Relaxed structures: Ga

Films of Ga with (0001) faces were cut to different thicknesses. Each has the bulk's composition, and bare surfaces. The in-plane lattice was held at the bulk's, and all atoms relaxed.

The (0001) surface of Ga (R-3m), 6.1 Å film, relaxed in r2SCAN (VASP):
12
Lattice="6.997 0 0 -3.4985 6.0596 0 0 0 16.9414" pbc="T T F"
Ga 3.499 0.486 7.101
Ga 0 1.534 7.102
Ga 2.17 2.787 7.101
Ga 4.827 2.787 7.101
Ga -2.17 5.292 7.102
Ga 2.17 5.292 7.102
Ga 3.499 0.486 9.84
Ga 0 1.534 9.841
Ga 2.17 2.787 9.84
Ga 4.827 2.787 9.84
Ga -2.17 5.292 9.841
Ga 2.17 5.292 9.841

The (0001) surface of Ga (R-3m), 6.1 Å film, relaxed in PBEsol (GPAW):
12
Lattice="7.0206 0 0 -3.5103 6.0801 0 0 0 16.9414" pbc="T T F"
Ga 3.51 0.491 7.104
Ga 0 1.536 7.1
Ga 2.18 2.795 7.104
Ga 4.841 2.795 7.104
Ga -2.18 5.312 7.1
Ga 2.18 5.312 7.1
Ga 3.51 0.491 9.841
Ga 0 1.536 9.838
Ga 2.18 2.795 9.841
Ga 4.84 2.795 9.841
Ga -2.18 5.312 9.838
Ga 2.18 5.312 9.838

The (0001) surface of Ga (R-3m), 12.3 Å film, relaxed in r2SCAN (VASP):
24
Lattice="6.997 0 0 -3.4985 6.0596 0 0 0 23.0726" pbc="T T F"
Ga 0 2.424 6.318
Ga -1.399 4.848 6.318
Ga 1.399 4.848 6.318
Ga 3.499 0.464 7.897
Ga 2.151 2.798 7.897
Ga 4.846 2.798 7.897
Ga 0 1.547 8.938
Ga -2.158 5.286 8.938
Ga 2.158 5.286 8.938
Ga -1.305 3.286 10.426
Ga 1.305 3.286 10.426
Ga 0 5.547 10.426
Ga 3.499 0.513 12.646
Ga 2.193 2.773 12.646
Ga 4.804 2.773 12.646
Ga 1.34 0.774 14.135
Ga 5.657 0.774 14.135
Ga 3.499 4.512 14.135
Ga -1.347 3.262 15.176
Ga 1.347 3.262 15.176
Ga 0 5.595 15.176
Ga 2.099 1.212 16.755
Ga 4.898 1.212 16.755
Ga 3.499 3.635 16.755

The (0001) surface of Ga (R-3m), 12.3 Å film, relaxed in PBEsol (GPAW):
24
Lattice="7.0206 0 0 -3.5103 6.0801 0 0 0 23.0726" pbc="T T F"
Ga 0 2.42 6.272
Ga -1.414 4.87 6.272
Ga 1.414 4.87 6.272
Ga 3.51 0.469 7.853
Ga 2.161 2.806 7.853
Ga 4.859 2.806 7.853
Ga 0 1.549 8.91
Ga -2.169 5.306 8.91
Ga 2.169 5.306 8.91
Ga -1.326 3.288 10.405
Ga 1.326 3.288 10.405
Ga 0 5.585 10.405
Ga 3.51 0.495 12.667
Ga 2.184 2.792 12.667
Ga 4.837 2.792 12.667
Ga 1.341 0.774 14.163
Ga 5.679 0.774 14.163
Ga 3.51 4.531 14.163
Ga -1.349 3.275 15.22
Ga 1.349 3.275 15.22
Ga 0 5.611 15.22
Ga 2.096 1.21 16.8
Ga 4.925 1.21 16.8
Ga 3.51 3.66 16.8

The (0001) surface of Ga (R-3m), 18.4 Å film, relaxed in r2SCAN (VASP):
36
Lattice="6.997 0 0 -3.4985 6.0596 0 0 0 29.2038" pbc="T T F"
Ga 0 2.42 6.325
Ga -1.403 4.849 6.325
Ga 1.403 4.849 6.325
Ga 3.499 0.465 7.908
Ga 2.152 2.797 7.908
Ga 4.845 2.797 7.908
Ga 0 1.546 8.955
Ga -2.16 5.287 8.955
Ga 2.16 5.287 8.955
Ga -1.297 3.291 10.436
Ga 1.297 3.291 10.436
Ga 0 5.537 10.436
Ga 3.499 0.508 12.633
Ga 2.189 2.776 12.633
Ga 4.808 2.776 12.633
Ga 1.341 0.774 14.112
Ga 5.656 0.774 14.112
Ga 3.499 4.512 14.112
Ga -1.341 3.266 15.092
Ga 1.341 3.266 15.092
Ga 0 5.588 15.092
Ga 2.189 1.264 16.57
Ga 4.808 1.264 16.57
Ga 3.499 3.532 16.57
Ga 1.297 0.749 18.768
Ga 5.7 0.749 18.768
Ga 3.499 4.562 18.768
Ga 0 2.494 20.248
Ga -1.339 4.813 20.248
Ga 1.339 4.813 20.248
Ga 2.152 1.242 21.296
Ga 4.845 1.242 21.296
Ga 3.499 3.575 21.296
Ga 0 1.62 22.879
Ga -2.096 5.25 22.879
Ga 2.096 5.25 22.879

The (0001) surface of Ga (R-3m), 18.4 Å film, relaxed in PBEsol (GPAW):
36
Lattice="7.0206 0 0 -3.5103 6.0801 0 0 0 29.2038" pbc="T T F"
Ga 0 2.417 6.233
Ga -1.417 4.871 6.233
Ga 1.417 4.871 6.233
Ga 3.51 0.468 7.822
Ga 2.16 2.806 7.822
Ga 4.86 2.806 7.822
Ga 0 1.547 8.88
Ga -2.171 5.307 8.88
Ga 2.171 5.307 8.88
Ga -1.314 3.295 10.372
Ga 1.314 3.295 10.372
Ga 0 5.571 10.372
Ga 3.51 0.493 12.611
Ga 2.182 2.793 12.611
Ga 4.838 2.793 12.611
Ga 1.341 0.774 14.101
Ga 5.68 0.774 14.101
Ga 3.51 4.532 14.101
Ga -1.341 3.279 15.102
Ga 1.341 3.279 15.102
Ga 0 5.602 15.102
Ga 2.182 1.26 16.593
Ga 4.838 1.26 16.593
Ga 3.51 3.56 16.593
Ga 1.314 0.759 18.832
Ga 5.707 0.759 18.832
Ga 3.51 4.563 18.832
Ga 0 2.507 20.323
Ga -1.34 4.827 20.323
Ga 1.34 4.827 20.323
Ga 2.16 1.247 21.382
Ga 4.86 1.247 21.382
Ga 3.51 3.586 21.382
Ga 0 1.636 22.971
Ga -2.094 5.262 22.971
Ga 2.094 5.262 22.971
